Relaxed structures: SnMoS4

One point defect at a time was put into SnMoS4: S vacancy (next to 3 Mo); Mo vacancy; Sn interstitial. The perfect cell has 24 atoms. Its lattice was held, and the atoms relaxed.

A neutral S vacancy (next to 3 Mo) in SnMoS4 (P-6m2), 24-atom cell, relaxed in rev-vdW-DF2 (VASP):
{"group": "P3m1", "cell": {"a": 6.772, "c": 12.079}, "sites": [["Mo", "1c", "2/3", "1/3", 0.9989], ["Mo", "3d", 0.1699, 0.3399, 0.0005], ["S", "1a", 0, 0, 0.8857], ["S", "1c", "2/3", "1/3", 0.3618], ["S", "1c", "2/3", "1/3", 0.6345], ["S", "3d", 0.0057, 0.5028, 0.8742], ["S", "3d", 0.1651, 0.3302, 0.3634], ["S", "3d", 0.1679, 0.3359, 0.637], ["S", "3d", 0.5012, 0.0024, 0.1228], ["Sn", "1a", 0, 0, 0.5035], ["Sn", "3d", 0.0004, 0.5002, 0.4986]]}

A neutral Mo vacancy in SnMoS4 (P-6m2), 24-atom cell, spin-polarized, relaxed in rev-vdW-DF2 (VASP):
{"group": "P-6m2", "cell": {"a": 6.772, "c": 12.079}, "sites": [["Mo", "3j", 0.5082, 0.0163, 0], ["S", "2g", 0, 0, 0.3629], ["S", "2h", "1/3", "2/3", 0.1214], ["S", "6n", 0.3548, 0.1774, 0.1257], ["S", "6n", 0.5001, 0.0001, 0.3629], ["Sn", "1d", "1/3", "2/3", 0.5], ["Sn", "3k", 0.3333, 0.1667, 0.5]]}

A neutral Sn interstitial in SnMoS4 (P-6m2), 24-atom cell, spin-polarized, relaxed in rev-vdW-DF2 (VASP):
{"group": "P3m1", "cell": {"a": 6.772, "c": 12.079}, "sites": [["Mo", "1a", 0, 0, 0.0157], ["Mo", "3d", 0.0029, 0.5014, 0.0148], ["S", "1a", 0, 0, 0.3548], ["S", "1a", 0, 0, 0.6374], ["S", "1b", "1/3", "2/3", 0.1382], ["S", "1b", "1/3", "2/3", 0.8901], ["S", "3d", 0.0294, 0.5147, 0.6283], ["S", "3d", 0.3314, 0.1657, 0.1373], ["S", "3d", 0.3327, 0.1664, 0.8931], ["S", "3d", 0.5133, 0.0267, 0.3456], ["Sn", "1b", "1/3", "2/3", 0.4451], ["Sn", "1c", "2/3", "1/3", 0.7369], ["Sn", "3d", 0.3283, 0.1641, 0.4935]]}
